MnPtO3 (R3c)

This crystal was modelled from MnSnO3 (R3c; itself made from Ti2O3 by substitution) by replacing Sn by Pt.

Structure relaxed by PBEsol in the program VASP. Relaxed separately: the machine-learned potential PET-OMat-S.

Computing times, on virtual CPUs of a shared server
Method | k-points | One run
PBEsol (VASP) | 7×7×7 | 3.4 min on 4 CPUs
r2SCAN (VASP) | 7×7×7 | 2.5 min on 16 CPUs
PET-OMat-S | n/a | under 1 s on 1 CPU
One run is the wall time to compute the 10-atom cell from scratch, at fixed geometry with those k-points, plus any analysis of its bands, orbitals and charges, which differs between methods.

PBEsol often misses the gap of magnetic compounds like this one. The formation energy's elemental references include antiferromagnetic fcc Mn. Bulk MnPtO3 was computed with one antiparallel order, which can lower its symmetry. At its relaxed geometry under PBEsol, the parallel order ends about 75 meV per magnetic atom higher, and no other order was tried.

Trigonal, R3c (No. 161, hexagonal axes), with a = 5.213 Å, c = 13.859 Å
O 18b (0.3083, 0.0015, 0.2470)
Mn 6a (0, 0, 0.3571)
Pt 6a (0, 0, 0.1520)

Mn has 6 O at 1.97 to 2.21 Å; Pt has 6 O at 2.07 Å.

At 0 K, PET-OMat-S finds no imaginary vibration in a supercell of 80 atoms.

Method | Formation energy (eV/atom) | Volume per atom (Å³) | Bulk modulus (GPa)
PBEsol | −0.911 | 10.87 | n/a
PET-OMat-S | n/a | 11.51 | 164

It has no band gap in PBEsol.